Relaxed structures: Al2NP

In Al2NP, one Al atom in 26 (4-fold site) was replaced by Mg, Si or Ga. All runs used one cell of 52 atoms, in which the atoms and the lattice relaxed.

Si substituting for Al (4-fold site) in Al2NP (R3m), 1 in 26, relaxed in PBE:
{"group": "R3", "cell": {"a": 12.531, "c": 17.442}, "sites": [["Al", "3a", 0, 0, 0.4876], ["Al", "9b", 0.0235, 0.5892, 0.6821], ["Al", "9b", 0.0263, 0.5892, 0.1545], ["Al", "9b", 0.0509, 0.1776, 0.8217], ["Al", "9b", 0.0528, 0.1798, 0.348], ["Al", "9b", 0.1027, 0.3602, 0.1542], ["Al", "9b", 0.1031, 0.3562, 0.6833], ["Al", "9b", 0.1794, 0.1267, 0.6825], ["Al", "9b", 0.1839, 0.1321, 0.1526], ["N", "3a", 0, 0, 0.1167], ["N", "9b", 0.024, 0.5891, 0.7912], ["N", "9b", 0.0514, 0.1793, 0.4575], ["N", "9b", 0.1022, 0.3561, 0.7925], ["N", "9b", 0.1789, 0.1273, 0.7924], ["P", "3a", 0, 0, 0.6224], ["P", "9b", 0.0266, 0.5916, 0.2892], ["P", "9b", 0.0493, 0.1759, 0.9593], ["P", "9b", 0.1008, 0.3586, 0.2888], ["P", "9b", 0.1793, 0.1264, 0.2871], ["Si", "3a", 0, 0, 0.0131]]}

Ga substituting for Al (4-fold site) in Al2NP (R3m), 1 in 26, relaxed in PBE:
{"group": "R3", "cell": {"a": 12.549, "c": 17.516}, "sites": [["Al", "3a", 0, 0, 0.4878], ["Al", "9b", 0.025, 0.5898, 0.6823], ["Al", "9b", 0.0256, 0.5898, 0.1545], ["Al", "9b", 0.0513, 0.1794, 0.3488], ["Al", "9b", 0.0514, 0.1798, 0.8208], ["Al", "9b", 0.1019, 0.3583, 0.6821], ["Al", "9b", 0.1026, 0.3589, 0.1544], ["Al", "9b", 0.1783, 0.1273, 0.1543], ["Al", "9b", 0.1794, 0.1283, 0.6821], ["Ga", "3a", 0, 0, 0.0115], ["N", "3a", 0, 0, 0.1264], ["N", "9b", 0.0258, 0.5898, 0.7913], ["N", "9b", 0.0514, 0.1796, 0.458], ["N", "9b", 0.1025, 0.3593, 0.7911], ["N", "9b", 0.1794, 0.1281, 0.7912], ["P", "3a", 0, 0, 0.6224], ["P", "9b", 0.0253, 0.5894, 0.2893], ["P", "9b", 0.0523, 0.1823, 0.9555], ["P", "9b", 0.103, 0.3589, 0.289], ["P", "9b", 0.1794, 0.1281, 0.2892]]}
